Relaxed structures: TiTe

Hydrostatic pressure was applied to TiTe. The atoms and the lattice relaxed at each pressure.

TiTe (P63/mmc), unstable to distortion according to a learned potential, relaxed in N12 (VASP):
{"group": "P6_3/mmc", "cell": {"a": 3.54, "c": 7.251}, "sites": [["Te", "2c", "1/3", "2/3", 0.25], ["Ti", "2a", 0, 0, 0]]}

TiTe (P63/mmc), unstable to distortion according to a learned potential, relaxed in optB86b-vdW (VASP):
{"group": "P6_3/mmc", "cell": {"a": 3.656, "c": 7.252}, "sites": [["Te", "2c", "1/3", "2/3", 0.25], ["Ti", "2a", 0, 0, 0]]}

TiTe (P63/mmc), unstable to distortion according to a learned potential, relaxed in r2SCAN+D3(BJ)-ATM (our DFT code):
{"group": "P6_3/mmc", "cell": {"a": 3.678, "c": 7.164}, "sites": [["Te", "2c", "1/3", "2/3", 0.25], ["Ti", "2a", 0, 0, 0]]}

TiTe (P63/mmc), unstable to distortion according to a learned potential, relaxed in HSE06 (our DFT code):
{"group": "P6_3/mmc", "cell": {"a": 3.631, "c": 7.223}, "sites": [["Te", "2c", "1/3", "2/3", 0.25], ["Ti", "2a", 0, 0, 0]]}

TiTe (P63/mmc), unstable to distortion according to a learned potential, relaxed in LDA (CP2K):
{"group": "P6_3/mmc", "cell": {"a": 3.632, "c": 7.091}, "sites": [["Te", "2c", "1/3", "2/3", 0.25], ["Ti", "2a", 0, 0, 0]]}

TiTe (P63/mmc), at 1.5 GPa, relaxed in r2SCAN (our DFT code):
{"group": "P6_3/mmc", "cell": {"a": 3.677, "c": 7.168}, "sites": [["Te", "2c", "1/3", "2/3", 0.25], ["Ti", "2a", 0, 0, 0]]}

TiTe (P63/mmc), at 1.5 GPa, relaxed in PBEsol (our DFT code):
{"group": "P6_3/mmc", "cell": {"a": 3.585, "c": 7.212}, "sites": [["Te", "2c", "1/3", "2/3", 0.25], ["Ti", "2a", 0, 0, 0]]}

TiTe (P63/mmc), at 1.5 GPa, relaxed in N12 (VASP):
{"group": "P6_3/mmc", "cell": {"a": 3.517, "c": 7.235}, "sites": [["Te", "2c", "1/3", "2/3", 0.25], ["Ti", "2a", 0, 0, 0]]}

TiTe (P63/mmc), at 1.5 GPa, relaxed in optB86b-vdW (VASP):
{"group": "P6_3/mmc", "cell": {"a": 3.629, "c": 7.24}, "sites": [["Te", "2c", "1/3", "2/3", 0.25], ["Ti", "2a", 0, 0, 0]]}

TiTe (P63/mmc), at 1.5 GPa, relaxed in r2SCAN+D3(BJ)-ATM (our DFT code):
{"group": "P6_3/mmc", "cell": {"a": 3.651, "c": 7.155}, "sites": [["Te", "2c", "1/3", "2/3", 0.25], ["Ti", "2a", 0, 0, 0]]}

TiTe (P63/mmc), at 1.5 GPa, relaxed in HSE06 (our DFT code):
{"group": "P6_3/mmc", "cell": {"a": 3.608, "c": 7.21}, "sites": [["Te", "2c", "1/3", "2/3", 0.25], ["Ti", "2a", 0, 0, 0]]}

TiTe (P63/mmc), at 1.5 GPa, relaxed in LDA (CP2K):
{"group": "P6_3/mmc", "cell": {"a": 3.607, "c": 7.083}, "sites": [["Te", "2c", "1/3", "2/3", 0.25], ["Ti", "2a", 0, 0, 0]]}

TiTe (P63/mmc), at 3 GPa, relaxed in r2SCAN (our DFT code):
{"group": "P6_3/mmc", "cell": {"a": 3.651, "c": 7.158}, "sites": [["Te", "2c", "1/3", "2/3", 0.25], ["Ti", "2a", 0, 0, 0]]}

TiTe (P63/mmc), at 3 GPa, relaxed in PBEsol (our DFT code):
{"group": "P6_3/mmc", "cell": {"a": 3.563, "c": 7.2}, "sites": [["Te", "2c", "1/3", "2/3", 0.25], ["Ti", "2a", 0, 0, 0]]}

TiTe (P63/mmc), at 3 GPa, relaxed in N12 (VASP):
{"group": "P6_3/mmc", "cell": {"a": 3.496, "c": 7.22}, "sites": [["Te", "2c", "1/3", "2/3", 0.25], ["Ti", "2a", 0, 0, 0]]}

TiTe (P63/mmc), at 3 GPa, relaxed in optB86b-vdW (VASP):
{"group": "P6_3/mmc", "cell": {"a": 3.605, "c": 7.228}, "sites": [["Te", "2c", "1/3", "2/3", 0.25], ["Ti", "2a", 0, 0, 0]]}

TiTe (P63/mmc), at 3 GPa, relaxed in r2SCAN+D3(BJ)-ATM (our DFT code):
{"group": "P6_3/mmc", "cell": {"a": 3.625, "c": 7.147}, "sites": [["Te", "2c", "1/3", "2/3", 0.25], ["Ti", "2a", 0, 0, 0]]}

TiTe (P63/mmc), at 3 GPa, relaxed in HSE06 (our DFT code):
{"group": "P6_3/mmc", "cell": {"a": 3.585, "c": 7.198}, "sites": [["Te", "2c", "1/3", "2/3", 0.25], ["Ti", "2a", 0, 0, 0]]}

TiTe (P63/mmc), at 3 GPa, relaxed in LDA (CP2K):
{"group": "P6_3/mmc", "cell": {"a": 3.585, "c": 7.074}, "sites": [["Te", "2c", "1/3", "2/3", 0.25], ["Ti", "2a", 0, 0, 0]]}

TiTe (P63/mmc), at 4.5 GPa, relaxed in r2SCAN (our DFT code):
{"group": "P6_3/mmc", "cell": {"a": 3.627, "c": 7.149}, "sites": [["Te", "2c", "1/3", "2/3", 0.25], ["Ti", "2a", 0, 0, 0]]}

TiTe (P63/mmc), at 4.5 GPa, relaxed in PBEsol (our DFT code):
{"group": "P6_3/mmc", "cell": {"a": 3.542, "c": 7.188}, "sites": [["Te", "2c", "1/3", "2/3", 0.25], ["Ti", "2a", 0, 0, 0]]}

TiTe (P63/mmc), at 4.5 GPa, relaxed in N12 (VASP):
{"group": "P6_3/mmc", "cell": {"a": 3.477, "c": 7.205}, "sites": [["Te", "2c", "1/3", "2/3", 0.25], ["Ti", "2a", 0, 0, 0]]}

TiTe (P63/mmc), at 4.5 GPa, relaxed in optB86b-vdW (VASP):
{"group": "P6_3/mmc", "cell": {"a": 3.582, "c": 7.216}, "sites": [["Te", "2c", "1/3", "2/3", 0.25], ["Ti", "2a", 0, 0, 0]]}

TiTe (P63/mmc), at 4.5 GPa, relaxed in r2SCAN+D3(BJ)-ATM (our DFT code):
{"group": "P6_3/mmc", "cell": {"a": 3.601, "c": 7.14}, "sites": [["Te", "2c", "1/3", "2/3", 0.25], ["Ti", "2a", 0, 0, 0]]}

TiTe (P63/mmc), at 4.5 GPa, relaxed in HSE06 (our DFT code):
{"group": "P6_3/mmc", "cell": {"a": 3.564, "c": 7.186}, "sites": [["Te", "2c", "1/3", "2/3", 0.25], ["Ti", "2a", 0, 0, 0]]}

TiTe (P63/mmc), at 4.5 GPa, relaxed in LDA (CP2K):
{"group": "P6_3/mmc", "cell": {"a": 3.564, "c": 7.065}, "sites": [["Te", "2c", "1/3", "2/3", 0.25], ["Ti", "2a", 0, 0, 0]]}
